Relaxed structures: BaMnSb2

Biaxial strain was applied to BaMnSb2 in the (001) plane. Positive strain is tensile. The atoms and the rest of the lattice relaxed, so that the only stress is the imposed one.

BaMnSb2 (I4/mmm), spin-polarized, unstable to distortion according to a learned potential, relaxed in PBEsol (VASP):
{"group": "I4/mmm", "cell": {"a": 4.378, "c": 23.997}, "sites": [["Ba", "4e", 0, 0, 0.1148], ["Mn", "4d", 0, 0.5, 0.25], ["Sb", "4c", 0, 0.5, 0], ["Sb", "4e", 0, 0, 0.3148]]}

BaMnSb2 (I4/mmm), +1% biaxial strain in the (001) plane, spin-polarized, relaxed in PBEsol (VASP):
{"group": "I4/mmm", "cell": {"a": 4.422, "c": 23.765}, "sites": [["Ba", "4e", 0, 0, 0.1156], ["Mn", "4d", 0, 0.5, 0.25], ["Sb", "4c", 0, 0.5, 0], ["Sb", "4e", 0, 0, 0.3145]]}

BaMnSb2 (I4/mmm), +2% biaxial strain in the (001) plane, spin-polarized, relaxed in PBEsol (VASP):
{"group": "I4/mmm", "cell": {"a": 4.466, "c": 23.537}, "sites": [["Ba", "4e", 0, 0, 0.1163], ["Mn", "4d", 0, 0.5, 0.25], ["Sb", "4c", 0, 0.5, 0], ["Sb", "4e", 0, 0, 0.3143]]}

BaMnSb2 (I4/mmm), +3% biaxial strain in the (001) plane, spin-polarized, relaxed in PBEsol (VASP):
{"group": "I4/mmm", "cell": {"a": 4.509, "c": 23.313}, "sites": [["Ba", "4e", 0, 0, 0.1171], ["Mn", "4d", 0, 0.5, 0.25], ["Sb", "4c", 0, 0.5, 0], ["Sb", "4e", 0, 0, 0.314]]}

BaMnSb2 (I4/mmm), +3% biaxial strain in the (001) plane, other dimensions held, spin-polarized, relaxed in PBEsol (VASP):
{"group": "I4/mmm", "cell": {"a": 4.509, "c": 23.998}, "sites": [["Ba", "4e", 0, 0, 0.1156], ["Mn", "4d", 0, 0.5, 0.25], ["Sb", "4c", 0, 0.5, 0], ["Sb", "4e", 0, 0, 0.3132]]}
